Relaxed structures: Cu2Te

In Cu2Te, one Te atom in 8 was replaced by S or Bi. All runs used one cell of 24 atoms, in which the atoms and the lattice relaxed.

S substituting for Te in Cu2Te (C2/m), 1 in 8, relaxed in r2SCAN+D3(BJ):
24
Lattice="0 -7.7337 0 7.7125 0 0.0877 -1.226 3.8669 7.2419" pbc="T T T"
Te 1.248 -5.787 1.454
Te 5.049 -3.867 1.541
Te 1.248 -1.947 1.454
Te 5.072 0 1.532
Cu -0.259 -3.867 2.395
Cu -0.249 0 2.365
Cu 3.593 -5.797 2.519
Cu 3.593 -1.937 2.519
Cu 2.098 0 3.221
Cu 5.965 -5.793 3.26
Cu 2.082 -3.867 3.251
Cu 5.965 -1.941 3.26
Cu 0.562 -1.947 4.046
Cu 0.562 1.947 4.046
Cu 4.464 0 4.114
Cu 4.365 -3.867 4.169
Cu 6.736 -3.867 4.918
Cu 2.842 -1.828 4.974
Cu 6.837 0 4.968
Cu 2.842 1.828 4.974
S 1.334 0 5.435
Te 1.397 -3.867 5.828
Te 5.246 -1.908 5.856
Te 5.246 1.908 5.856

S substituting for Te in Cu2Te (C2/m), 1 in 8, relaxed in rVV10:
24
Lattice="0 -7.8817 0 7.8957 0 0.0706 -1.273 3.9408 7.4048" pbc="T T T"
Te 1.284 -5.896 1.461
Te 5.177 -3.941 1.536
Te 1.284 -1.986 1.461
Te 5.199 0 1.536
Cu -0.271 -3.941 2.448
Cu -0.258 0 2.413
Cu 3.671 -5.908 2.56
Cu 3.671 -1.974 2.56
Cu 6.093 -5.906 3.328
Cu 2.126 -3.941 3.336
Cu 6.093 -1.976 3.328
Cu 2.13 0 3.313
Cu 0.567 -1.994 4.117
Cu 0.567 1.994 4.117
Cu 4.474 -3.941 4.234
Cu 4.56 0 4.19
Cu 6.883 -3.941 5.013
Cu 2.898 -1.883 5.071
Cu 6.995 0 5.058
Cu 2.898 1.883 5.071
S 1.346 0 5.573
Te 1.397 -3.941 5.985
Te 5.343 -1.943 5.997
Te 5.343 1.943 5.997

Bi substituting for Te in Cu2Te (C2/m), 1 in 8, relaxed in r2SCAN+D3(BJ):
24
Lattice="0 -7.6952 0 7.8269 0 0.0391 -1.288 3.8476 7.3353" pbc="T T T"
Te 1.259 -5.765 1.49
Te 5.201 -3.848 1.498
Te 1.259 -1.93 1.49
Te 5.195 0 1.56
Cu 3.648 -5.774 2.448
Cu 3.648 -1.921 2.448
Cu -0.257 -3.848 2.45
Cu -0.243 0 2.496
Cu 2.104 -3.848 3.225
Cu 6.001 -5.771 3.274
Cu 6.001 -1.924 3.274
Cu 2.09 0 3.278
Cu 4.455 -3.848 4.078
Cu 0.513 -1.904 4.109
Cu 0.513 1.904 4.109
Cu 4.358 0 4.186
Cu 6.809 -3.848 4.899
Cu 2.898 -1.975 4.859
Cu 6.78 0 4.906
Cu 2.898 1.975 4.859
Te 1.359 -3.848 5.844
Te 5.282 -1.94 5.864
Te 5.282 1.94 5.864
Bi 1.413 0 5.987

Bi substituting for Te in Cu2Te (C2/m), 1 in 8, relaxed in rVV10:
24
Lattice="0 -7.8501 0 8.0143 0 0.0153 -1.3419 3.9251 7.4896" pbc="T T T"
Te 1.291 -5.88 1.49
Te 5.327 -3.925 1.484
Te 1.291 -1.97 1.49
Te 5.321 0 1.552
Cu 3.725 -5.893 2.484
Cu -0.274 -3.925 2.5
Cu 3.725 -1.957 2.484
Cu -0.258 0 2.547
Cu 6.13 -5.89 3.328
Cu 2.139 -3.925 3.288
Cu 6.13 -1.96 3.328
Cu 2.125 0 3.351
Cu 4.55 -3.925 4.134
Cu 0.511 -1.941 4.19
Cu 0.511 1.941 4.19
Cu 4.45 0 4.255
Cu 6.959 -3.925 4.976
Cu 2.955 -2.018 4.951
Cu 6.926 0 4.985
Cu 2.955 2.018 4.951
Te 1.372 -3.925 5.987
Te 5.39 -1.981 5.991
Te 5.39 1.981 5.991
Bi 1.428 0 6.133
